Relaxed structures: Li3V2SbO6

In Li3V2SbO6, every V atom was replaced by Ti, Co or As. Each began in the structure of Li3V2SbO6, and the atoms and the lattice relaxed within its symmetry.

Li3Co2SbO6 (C2/m), spin-polarized, relaxed in PBE (Quantum ESPRESSO):
{"group": "C2/m", "cell": {"a": 5.364, "b": 8.9, "c": 5.273, "beta": 111.02}, "sites": [["Co", "4g", 0, 0.343, 0], ["Li", "2d", 0, 0.5, 0.5], ["Li", "4h", 0, 0.1766, 0.5], ["O", "4i", 0.2294, 0, 0.7652], ["O", "8j", 0.2405, 0.1608, 0.2342], ["Sb", "2a", 0, 0, 0]]}

Li3As2SbO6 (C2/m), held on the lattice of Li3V2SbO6, relaxed in PBE (Quantum ESPRESSO):
{"group": "C2/m", "cell": {"a": 5.363, "b": 9.487, "c": 5.178, "beta": 107.59}, "sites": [["As", "4g", 0, 0.3327, 0], ["Li", "2d", 0, 0.5, 0.5], ["Li", "4h", 0, 0.1608, 0.5], ["O", "4i", 0.2426, 0, 0.7021], ["O", "8j", 0.237, 0.1878, 0.2428], ["Sb", "2a", 0, 0, 0]]}
